Relaxed structures: GaAlN2

In GaAlN2, every N atom was replaced by P, As or Sb. Each began in the structure of GaAlN2, and the atoms and the lattice relaxed within its symmetry.

GaAlN2 (Cm), relaxed in LDA:
{"group": "Cm", "cell": {"a": 16.196, "b": 3.12, "c": 5.05, "beta": 90.0}, "sites": [["Al", "2a", 0.0573, 0.5, 0.0032], ["Al", "2a", 0.1109, 0, 0.5032], ["Al", "2a", 0.2209, 0, 0.0028], ["Ga", "2a", 0.2762, 0.5, 0.5008], ["Ga", "2a", 0.3886, 0.5, 0.0005], ["Ga", "2a", 0.4461, 0, 0.5001], ["N", "2a", 0.0586, 0.5, 0.6277], ["N", "2a", 0.1109, 0, 0.127], ["N", "2a", 0.2196, 0, 0.6296], ["N", "2a", 0.275, 0.5, 0.1172], ["N", "2a", 0.3886, 0.5, 0.6195], ["N", "2a", 0.4473, 0, 0.1185]]}

GaAlP2 (Cm), relaxed in LDA:
{"group": "Cm", "cell": {"a": 19.83, "b": 3.818, "c": 6.285, "beta": 90.0}, "sites": [["Al", "2a", 0.2773, 0.5, 0.0002], ["Al", "2a", 0.389, 0.5, 0.5004], ["Al", "2a", 0.4447, 0, 0.0002], ["Ga", "2a", 0.0561, 0.5, 0.4985], ["Ga", "2a", 0.1111, 0, 0.9989], ["Ga", "2a", 0.2218, 0, 0.4991], ["P", "2a", 0.0561, 0.5, 0.1252], ["P", "2a", 0.1111, 0, 0.6252], ["P", "2a", 0.2217, 0, 0.126], ["P", "2a", 0.2772, 0.5, 0.6251], ["P", "2a", 0.3888, 0.5, 0.1258], ["P", "2a", 0.4451, 0, 0.6254]]}

GaAlAs2 (Cm), relaxed in LDA:
{"group": "Cm", "cell": {"a": 20.567, "b": 3.962, "c": 6.522, "beta": 90.0}, "sites": [["Al", "2a", 0.0555, 0.5, 0.0002], ["Al", "2a", 0.111, 0, 0.5004], ["Al", "2a", 0.2226, 0, 0.9999], ["As", "2a", 0.0552, 0.5, 0.3746], ["As", "2a", 0.1111, 0, 0.8744], ["As", "2a", 0.2225, 0, 0.3746], ["As", "2a", 0.278, 0.5, 0.8742], ["As", "2a", 0.3889, 0.5, 0.3745], ["As", "2a", 0.4442, 0, 0.8748], ["Ga", "2a", 0.2781, 0.5, 0.5009], ["Ga", "2a", 0.3888, 0.5, 0.0004], ["Ga", "2a", 0.4441, 0, 0.5012]]}

GaAlSb2 (Cm), relaxed in LDA:
{"group": "Cm", "cell": {"a": 22.248, "b": 4.286, "c": 7.06, "beta": 90.0}, "sites": [["Al", "2a", 0.0551, 0.5, 0.0006], ["Al", "2a", 0.111, 0, 0.5008], ["Al", "2a", 0.2229, 0, 0.0004], ["Ga", "2a", 0.2785, 0.5, 0.5006], ["Ga", "2a", 0.3889, 0.5, 0.0001], ["Ga", "2a", 0.4436, 0, 0.5008], ["Sb", "2a", 0.0547, 0.5, 0.3754], ["Sb", "2a", 0.1112, 0, 0.8752], ["Sb", "2a", 0.223, 0, 0.3758], ["Sb", "2a", 0.2785, 0.5, 0.873], ["Sb", "2a", 0.389, 0.5, 0.3735], ["Sb", "2a", 0.4436, 0, 0.8737]]}
